YPtSn (P63mc)

YPtSn was built from YAuSi (P63mc) by replacing Si by Sn, then replacing Au by Pt.

r2SCAN: meta-GGA DFT (our DFT code), gave the structure
HSE06: hybrid DFT (our DFT code), relaxed for itself
PBEsol: plane-wave DFT (our DFT code), relaxed for itself
SevenNet-l3i5: machine-learned potential, relaxed for itself

Computing times, on virtual CPUs of a shared AMD EPYC server
Method | k-points | One run
r2SCAN (our DFT code) | 10×10×5 | 68 s on 1 CPU
PBEsol (our DFT code) | 10×10×5 | 50 s on 1 CPU
r2SCAN+SOC (our DFT code) | 10×10×5 | 2.6 min on 1 CPU
SCAN+rVV10 (VASP) | 10×10×5 | not given
HSE06 (our DFT code) | 8×8×4 | 2.5 min on 4 CPUs
HISS+SOC (our DFT code) | 8×8×4 | 7.9 min on 16 CPUs
SevenNet-l3i5 | n/a | under 1 s on 1 CPU
One run is the wall time to compute the 6-atom cell from scratch, at fixed geometry with those k-points, plus any analysis of its bands, orbitals and charges, which differs between methods.

HSE06 tends to make a metal's bands too wide and its moments too large, so a GGA is often nearer to measurement. The density of states is a broadened average over interpolated bands, and can be 20% or more from the value at the Fermi level itself.

The crystal is hexagonal (P63mc). Its primitive cell in POSCAR format:
YPtSn
1.0
4.6077 0 0
-2.3038 3.9904 0
0 0 7.2463
Sn Y Pt
2 2 2
Direct
0.3333 0.6667 0.7889
0.6667 0.3333 0.2889
0 0 0.0172
0 0 0.5172
0.3333 0.6667 0.2029
0.6667 0.3333 0.7029

Property | Method and value
Formation energy (eV/atom) | r2SCAN gives −1.129, HSE06 gives −1.187, PBEsol gives −1.064, SevenNet-l3i5 gives −1.071
Volume per atom (Å³) | r2SCAN gives 22.21, HSE06 gives 21.97, PBEsol gives 21.54, SevenNet-l3i5 gives 22.56
Bulk modulus (GPa) | HSE06 gives 106, PBEsol gives 107, SevenNet-l3i5 gives 92
Density of states at E_F (states/eV per atom) | r2SCAN gives 0.57, HSE06 gives 0.63, PBEsol gives 0.60
Highest phonon at Γ (cm⁻¹) | r2SCAN gives 182, PBEsol gives 187, SevenNet-l3i5 gives 169

It has no band gap in r2SCAN. It has none in HSE06 or HISS+SOC either.

At 0 K, r2SCAN finds no imaginary vibration at the zone centre.